Relaxed structures: GaB3N2P2

Biaxial strain was applied to GaB3N2P2 in the (010) plane. Positive strain is tensile. Indices refer to the conventional cell of the ordered crystal (Imm2). The atoms and the rest of the lattice relaxed, so that the only stress is the imposed one.

GaB3N2P2 (Imm2), -0.8% biaxial strain in the (010) plane, relaxed in PBE+D3(BJ):
{"group": "Imm2", "cell": {"a": 2.977, "b": 15.07, "c": 5.051}, "sites": [["B", "2a", 0, 0, 0.9969], ["B", "4d", 0, 0.257, 0.3455], ["Ga", "2b", 0, 0.5, 0.9915], ["N", "2a", 0, 0, 0.2789], ["N", "2b", 0, 0.5, 0.3625], ["P", "4d", 0, 0.2045, 0.6729]]}

GaB3N2P2 (Imm2), +0.8% biaxial strain in the (010) plane, relaxed in PBE+D3(BJ):
{"group": "Imm2", "cell": {"a": 3.025, "b": 14.735, "c": 5.133}, "sites": [["B", "2a", 0, 0, 0.9931], ["B", "4d", 0, 0.2557, 0.6639], ["Ga", "2b", 0, 0.5, 0.0013], ["N", "2a", 0, 0, 0.7135], ["N", "2b", 0, 0.5, 0.63], ["P", "4d", 0, 0.2094, 0.3338]]}

GaB3N2P2 (Imm2), +1.6% biaxial strain in the (010) plane, relaxed in PBE+D3(BJ):
{"group": "Imm2", "cell": {"a": 3.049, "b": 14.545, "c": 5.174}, "sites": [["B", "2a", 0, 0, 0.99], ["B", "4d", 0, 0.2548, 0.6668], ["Ga", "2b", 0, 0.5, 0.9995], ["N", "2a", 0, 0, 0.7115], ["N", "2b", 0, 0.5, 0.628], ["P", "4d", 0, 0.2126, 0.3354]]}

GaB3N2P2 (Imm2), +1.6% biaxial strain in the (010) plane, other dimensions held, relaxed in PBE+D3(BJ):
{"group": "Imm2", "cell": {"a": 3.049, "b": 14.904, "c": 5.174}, "sites": [["B", "2a", 0, 0, 0.9875], ["B", "4d", 0, 0.255, 0.6691], ["Ga", "2b", 0, 0.5, 0.9971], ["N", "2a", 0, 0, 0.7089], ["N", "2b", 0, 0.5, 0.6258], ["P", "4d", 0, 0.2127, 0.338]]}
